Relaxed structures: MoGaO3

Films of MoGaO3 with (001) faces were cut to different thicknesses. Each has the bulk's composition, and bare surfaces. Indices refer to the conventional cell of the ordered crystal (C2/c). The in-plane lattice was held at the bulk's, and all atoms relaxed.

The (001) surface of MoGaO3 (C2/c), 7.8 Å film, spin-polarized, not the ground state, relaxed in r2SCAN (doubtful):
30
Lattice="7.0804 0.0206 0 -1.1819 6.981 0 0 0 19.2938" pbc="T T F"
O 2.183 1.46 6.635
O 4.045 3.744 6.92
O 4.968 0.542 6.966
Mo 1.965 3.321 7.14
Ga 5.282 2.367 7.283
O -0.043 2.902 7.544
O 1.843 5.52 7.597
Mo 3.936 5.776 7.614
Ga 0.637 6.972 7.56
O -0.987 6.087 7.758
O 5.117 2.311 9.155
O 2.13 3.284 9.208
O 2.672 0.365 9.447
Mo 0.02 2.676 9.647
Mo 2.362 5.456 9.647
Ga 5.907 5.952 9.592
Ga 3.431 2.053 9.702
O 4.373 4.917 9.847
O -0.023 0.655 10.139
O 0.261 4.859 10.086
O 3.552 2.263 11.536
Mo 3.592 0.08 11.679
O 0.254 2.652 11.75
Ga 4.149 4.013 11.734
O 2.513 4.956 11.697
Ga 0.005 0.828 12.011
Mo 0.325 4.702 12.154
O 5.339 0.229 12.327
O 0.389 6.824 12.373
O 5.535 4.622 12.659

The (001) surface of MoGaO3 (C2/c), 7.8 Å film, spin-polarized, not the ground state, relaxed in PBEsol:
30
Lattice="7.0619 0 0 -1.1991 6.9593 0 0 0 19.2938" pbc="T T F"
O 2.224 1.688 6.697
O 4.037 3.697 6.881
O 4.795 0.488 6.958
Mo 2.037 3.561 7.239
Ga 1.61 0.148 7.338
Ga 5.253 2.284 7.317
Mo 3.657 5.643 7.541
O -0.027 2.969 7.606
O 5.932 6.129 7.561
O 1.613 5.652 7.668
O 5.103 2.303 9.204
O 2.1 3.197 9.255
O 4.263 5.006 9.405
Ga 5.869 5.945 9.407
Mo 0.008 2.662 9.647
Mo 2.256 5.329 9.647
O 2.796 0.293 9.889
Ga 3.448 2.035 9.886
O 0.181 4.813 10.039
O -0.011 0.662 10.09
O 2.683 4.751 11.626
O 3.618 2.129 11.733
O 0.317 2.679 11.688
Mo 2.327 6.764 11.753
Ga -0.055 0.807 11.977
Ga 4.321 3.814 11.956
Mo 0.551 4.814 12.055
O 5.314 0.05 12.336
O 0.345 6.807 12.413
O 5.734 4.68 12.597
